Relaxed structures: W2TiGeSi5

Biaxial strain was applied to W2TiGeSi5 in the (001) plane. Positive strain is tensile. The atoms and the rest of the lattice relaxed, so that the only stress is the imposed one.

W2TiGeSi5 (I4mm), +1% biaxial strain in the (001) plane, relaxed in PBEsol (VASP):
{"group": "I4mm", "cell": {"a": 3.238, "c": 24.007}, "sites": [["Ge", "2a", 0, 0, 0.223], ["Si", "2a", 0, 0, 0.1077], ["Si", "2a", 0, 0, 0.445], ["Si", "2a", 0, 0, 0.5542], ["Si", "2a", 0, 0, 0.7811], ["Si", "2a", 0, 0, 0.8896], ["Ti", "2a", 0, 0, 0.6649], ["W", "2a", 0, 0, 0.3362], ["W", "2a", 0, 0, 0.9984]]}

W2TiGeSi5 (I4mm), +2% biaxial strain in the (001) plane, relaxed in PBEsol (VASP):
{"group": "I4mm", "cell": {"a": 3.27, "c": 23.91}, "sites": [["Ge", "2a", 0, 0, 0.2227], ["Si", "2a", 0, 0, 0.108], ["Si", "2a", 0, 0, 0.4451], ["Si", "2a", 0, 0, 0.5542], ["Si", "2a", 0, 0, 0.7809], ["Si", "2a", 0, 0, 0.8895], ["Ti", "2a", 0, 0, 0.6651], ["W", "2a", 0, 0, 0.3362], ["W", "2a", 0, 0, 0.9984]]}

W2TiGeSi5 (I4mm), +3% biaxial strain in the (001) plane, relaxed in PBEsol (VASP):
{"group": "I4mm", "cell": {"a": 3.302, "c": 23.821}, "sites": [["Ge", "2a", 0, 0, 0.2225], ["Si", "2a", 0, 0, 0.1082], ["Si", "2a", 0, 0, 0.4451], ["Si", "2a", 0, 0, 0.5542], ["Si", "2a", 0, 0, 0.7809], ["Si", "2a", 0, 0, 0.8894], ["Ti", "2a", 0, 0, 0.6652], ["W", "2a", 0, 0, 0.3361], ["W", "2a", 0, 0, 0.9984]]}

W2TiGeSi5 (I4mm), +3% biaxial strain in the (001) plane, other dimensions held, relaxed in PBEsol (VASP):
{"group": "I4mm", "cell": {"a": 3.302, "c": 24.113}, "sites": [["Ge", "2a", 0, 0, 0.2229], ["Si", "2a", 0, 0, 0.1077], ["Si", "2a", 0, 0, 0.4451], ["Si", "2a", 0, 0, 0.5538], ["Si", "2a", 0, 0, 0.7815], ["Si", "2a", 0, 0, 0.8895], ["Ti", "2a", 0, 0, 0.6649], ["W", "2a", 0, 0, 0.3364], ["W", "2a", 0, 0, 0.9982]]}
